Relaxed structures: Sr2UCu2S5

A uniaxial stress strained Sr2UCu2S5 along [001]. Positive strain is tensile. Indices refer to the conventional cell of the ordered crystal (C2/m). The atoms and the rest of the lattice relaxed, so that the only stress is the imposed one.

Sr2UCu2S5 (C2/m), +1% uniaxial strain along [001], spin-polarized, relaxed in PBEsol:
{"group": "C2/m", "cell": {"a": 12.861, "b": 3.895, "c": 9.256, "beta": 116.51}, "sites": [["Cu", "4i", 0.0586, 0.5, 0.2996], ["S", "2d", 0, 0.5, 0.5], ["S", "4i", 0.117, 0.5, 0.9304], ["S", "4i", 0.1559, 0, 0.307], ["Sr", "4i", 0.1717, 0, 0.7055], ["U", "2a", 0, 0, 0]]}

Sr2UCu2S5 (C2/m), +2% uniaxial strain along [001], spin-polarized, relaxed in PBEsol:
{"group": "C2/m", "cell": {"a": 12.835, "b": 3.889, "c": 9.348, "beta": 116.63}, "sites": [["Cu", "4i", 0.0583, 0.5, 0.2997], ["S", "2d", 0, 0.5, 0.5], ["S", "4i", 0.117, 0.5, 0.9301], ["S", "4i", 0.1557, 0, 0.305], ["Sr", "4i", 0.1714, 0, 0.7072], ["U", "2a", 0, 0, 0]]}

Sr2UCu2S5 (C2/m), +3% uniaxial strain along [001], spin-polarized, relaxed in PBEsol:
{"group": "C2/m", "cell": {"a": 12.811, "b": 3.882, "c": 9.44, "beta": 116.74}, "sites": [["Cu", "4i", 0.058, 0.5, 0.2997], ["S", "2d", 0, 0.5, 0.5], ["S", "4i", 0.1169, 0.5, 0.9298], ["S", "4i", 0.1555, 0, 0.3031], ["Sr", "4i", 0.171, 0, 0.7087], ["U", "2a", 0, 0, 0]]}

Sr2UCu2S5 (C2/m), +3% uniaxial strain along [001], other dimensions held, spin-polarized, relaxed in PBEsol:
{"group": "C2/m", "cell": {"a": 12.967, "b": 3.902, "c": 9.44, "beta": 117.07}, "sites": [["Cu", "4i", 0.0584, 0.5, 0.3002], ["S", "2d", 0, 0.5, 0.5], ["S", "4i", 0.1156, 0.5, 0.9302], ["S", "4i", 0.1554, 0, 0.3041], ["Sr", "4i", 0.1714, 0, 0.708], ["U", "2a", 0, 0, 0]]}
